Relaxed structures: SiC

A uniaxial stress strained SiC along [001]. Positive strain is tensile. The atoms and the rest of the lattice relaxed, so that the only stress is the imposed one.

SiC (F-43m), relaxed in LDA (Quantum ESPRESSO):
{"group": "F-43m", "cell": {"a": 4.328}, "sites": [["C", "4a", 0, 0, 0], ["Si", "4d", 0.25, 0.25, 0.75]]}

SiC (F-43m), -2.4% uniaxial strain along [001], relaxed in LDA (Quantum ESPRESSO):
{"group": "I-4m2", "cell": {"a": 3.081, "c": 4.224}, "sites": [["C", "2a", 0, 0, 0], ["Si", "2d", 0, 0.5, 0.75]]}

SiC (F-43m), -1.2% uniaxial strain along [001], relaxed in LDA (Quantum ESPRESSO):
{"group": "I-4m2", "cell": {"a": 3.07, "c": 4.276}, "sites": [["C", "2a", 0, 0, 0], ["Si", "2d", 0, 0.5, 0.75]]}

SiC (F-43m), +1.2% uniaxial strain along [001], relaxed in LDA (Quantum ESPRESSO):
{"group": "I-4m2", "cell": {"a": 3.051, "c": 4.38}, "sites": [["C", "2a", 0, 0, 0], ["Si", "2d", 0, 0.5, 0.75]]}

SiC (F-43m), +2.4% uniaxial strain along [001], relaxed in LDA (Quantum ESPRESSO):
{"group": "I-4m2", "cell": {"a": 3.042, "c": 4.432}, "sites": [["C", "2a", 0, 0, 0], ["Si", "2d", 0, 0.5, 0.75]]}

SiC (F-43m), +2.4% uniaxial strain along [001], other dimensions held, relaxed in LDA (Quantum ESPRESSO):
{"group": "I-4m2", "cell": {"a": 3.06, "c": 4.432}, "sites": [["C", "2a", 0, 0, 0], ["Si", "2d", 0, 0.5, 0.75]]}
